Relaxed structures: Mo3Al

In Mo3Al, every Al atom was replaced by Ni, Sn or Pt. Each began in the structure of Mo3Al, and the atoms and the lattice relaxed within its symmetry.

Mo3Ni (Pm-3n), relaxed in TM (VASP):
{"group": "Pm-3n", "cell": {"a": 4.853}, "sites": [["Mo", "6c", 0, 0.5, 0.25], ["Ni", "2a", 0, 0, 0]]}

Mo3Ni (Pm-3n), relaxed in HISS (our DFT code):
{"group": "Pm-3n", "cell": {"a": 4.818}, "sites": [["Mo", "6c", 0, 0.5, 0.25], ["Ni", "2a", 0, 0, 0]]}

Mo3Pt (Pm-3n), relaxed in TM (VASP):
{"group": "Pm-3n", "cell": {"a": 4.977}, "sites": [["Mo", "6c", 0, 0.5, 0.25], ["Pt", "2a", 0, 0, 0]]}

Mo3Sn (Pm-3n), held on the lattice of Mo3Al, relaxed in r2SCAN (our DFT code):
{"group": "Pm-3n", "cell": {"a": 4.946}, "sites": [["Mo", "6c", 0, 0.5, 0.25], ["Sn", "2a", 0, 0, 0]]}

Mo3Sn (Pm-3n), held on the lattice of Mo3Al, relaxed in PBEsol (our DFT code):
{"group": "Pm-3n", "cell": {"a": 4.92}, "sites": [["Mo", "6c", 0, 0.5, 0.25], ["Sn", "2a", 0, 0, 0]]}

Mo3Sn (Pm-3n), held on the lattice of Mo3Al, relaxed in LDA (VASP):
{"group": "Pm-3n", "cell": {"a": 4.894}, "sites": [["Mo", "6c", 0, 0.5, 0.25], ["Sn", "2a", 0, 0, 0]]}

Mo3Sn (Pm-3n), held on the lattice of Mo3Al, relaxed in r2SCAN+rVV10 (VASP):
{"group": "Pm-3n", "cell": {"a": 4.942}, "sites": [["Mo", "6c", 0, 0.5, 0.25], ["Sn", "2a", 0, 0, 0]]}

Mo3Sn (Pm-3n), held on the lattice of Mo3Al, relaxed in TM (VASP):
{"group": "Pm-3n", "cell": {"a": 4.942}, "sites": [["Mo", "6c", 0, 0.5, 0.25], ["Sn", "2a", 0, 0, 0]]}

Mo3Sn (Pm-3n), held on the lattice of Mo3Al, relaxed in HSE06 (our DFT code):
{"group": "Pm-3n", "cell": {"a": 4.919}, "sites": [["Mo", "6c", 0, 0.5, 0.25], ["Sn", "2a", 0, 0, 0]]}

Mo3Sn (Pm-3n), held on the lattice of Mo3Al, relaxed in HISS (our DFT code):
{"group": "Pm-3n", "cell": {"a": 4.904}, "sites": [["Mo", "6c", 0, 0.5, 0.25], ["Sn", "2a", 0, 0, 0]]}
